Relaxed structures: Ti8C5

In Ti8C5, one C atom in 10 (site 3 of 3) was replaced by B or Se. All runs used one cell of 26 atoms, in which the atoms and the lattice relaxed.

B substituting for C (site 3 of 3) in Ti8C5 (R-3m), 1 in 10, relaxed in r2SCAN (VASP):
{"group": "R-3m", "cell": {"a": 6.145, "c": 29.974}, "sites": [["B", "3a", 0, 0, 0], ["C", "3b", 0, 0, 0.5], ["C", "6c", 0, 0, 0.2484], ["C", "18h", 0.0009, 0.5004, 0.2495], ["Ti", "6c", 0, 0, 0.1221], ["Ti", "6c", 0, 0, 0.3781], ["Ti", "18h", 0.003, 0.5015, 0.6214], ["Ti", "18h", 0.0107, 0.5054, 0.1233]]}

B substituting for C (site 3 of 3) in Ti8C5 (R-3m), 1 in 10, relaxed in PBEsol (VASP):
{"group": "R-3m", "cell": {"a": 6.093, "c": 29.702}, "sites": [["B", "3a", 0, 0, 0], ["C", "3b", 0, 0, 0.5], ["C", "6c", 0, 0, 0.2484], ["C", "18h", 0.0007, 0.5004, 0.2496], ["Ti", "6c", 0, 0, 0.1223], ["Ti", "6c", 0, 0, 0.3779], ["Ti", "18h", 0.0023, 0.5012, 0.6214], ["Ti", "18h", 0.0106, 0.5053, 0.1233]]}

Se substituting for C (site 3 of 3) in Ti8C5 (R-3m), 1 in 10, relaxed in r2SCAN (VASP):
{"group": "R-3m", "cell": {"a": 6.187, "c": 31.12}, "sites": [["C", "3b", 0, 0, 0.5], ["C", "6c", 0, 0, 0.2434], ["C", "18h", 0.0002, 0.5001, 0.2471], ["Se", "3a", 0, 0, 0], ["Ti", "6c", 0, 0, 0.1234], ["Ti", "6c", 0, 0, 0.3823], ["Ti", "18h", 0.0122, 0.5061, 0.3853], ["Ti", "18h", 0.0138, 0.5069, 0.1253]]}

Se substituting for C (site 3 of 3) in Ti8C5 (R-3m), 1 in 10, relaxed in PBEsol (VASP):
{"group": "R-3m", "cell": {"a": 6.133, "c": 30.873}, "sites": [["C", "3b", 0, 0, 0.5], ["C", "6c", 0, 0, 0.2433], ["C", "18h", 0.0005, 0.5003, 0.2469], ["Se", "3a", 0, 0, 0], ["Ti", "6c", 0, 0, 0.1236], ["Ti", "6c", 0, 0, 0.3822], ["Ti", "18h", 0.0114, 0.5057, 0.3853], ["Ti", "18h", 0.0135, 0.5068, 0.1253]]}
